Computed properties of IrCo2Rh (P3m1)

This crystal was built from IrCo2Ni (P3m1; itself made from IrCo3 by substitution) by replacing Ni by Rh.

Method
We optimised the atoms and lattice with plane-wave PBEsol in VASP, keeping the symmetry. For comparison we relaxed it with the machine-learned potential MACE-MPA-0.

Computing times, on virtual CPUs of a shared server
Method | k-points | One run
PBEsol (VASP) | 17×17×5 | 1.9 min on 2 CPUs
r2SCAN (VASP) | 17×17×5 | 5.3 min on 4 CPUs
MACE-MPA-0 | n/a | under 1 s on 1 CPU
One run is the wall time to compute the 4-atom cell from scratch, at fixed geometry with those k-points, plus any analysis of its bands, orbitals and charges, which differs between methods.

The plasma energy is the unscreened one, from the bands' slopes on the Fermi surface, which was sampled on a fine grid of its own, and not on the k-mesh. It is not the plasmon's energy, which is shifted by transitions between bands. Among metals that have been measured, Drude fits to optical data mostly come within 10% of such values for simple and noble metals. They are up to about 40% lower for transition metals and their compounds, and lower still for strongly correlated ones. The mean over directions is a root mean square. Spin-orbit coupling can matter with Ir: in tests on metals with 5d elements, it lowered the plasma energy by 5% typically and 17% at most. The spins were started parallel, and another order may lie lower.

Structure
data_IrCo2Rh
_symmetry_space_group_name_H-M 'P3m1'
_symmetry_Int_Tables_number 156
_cell_length_a 2.629
_cell_length_b 2.629
_cell_length_c 8.236
_cell_angle_alpha 90
_cell_angle_beta 90
_cell_angle_gamma 120
loop_
_atom_site_label
_atom_site_fract_x
_atom_site_fract_y
_atom_site_fract_z
Co1 0.3333 0.6667 0.0115
Co2 0 0 0.2386
Rh1 0 0 0.7611
Ir1 0.3333 0.6667 0.4889

Stability
At 0 K, MACE-MPA-0 finds no imaginary vibration in a supercell of 64 atoms. In PBEsol it is unstable against its elements.

Properties
Property | Method and value
Formation energy (eV/atom) | PBEsol gives 0.063, MACE-MPA-0 gives 0.055
Spin moment per atom (μB) | PBEsol gives 0.83
Volume per atom (Å³) | PBEsol gives 12.32, MACE-MPA-0 gives 12.92
Drude plasma energy (mean over directions), in eV | PBEsol gives 6.11

It has no band gap in PBEsol, and the states at the Fermi level are mainly Co d, Rh d and Ir d.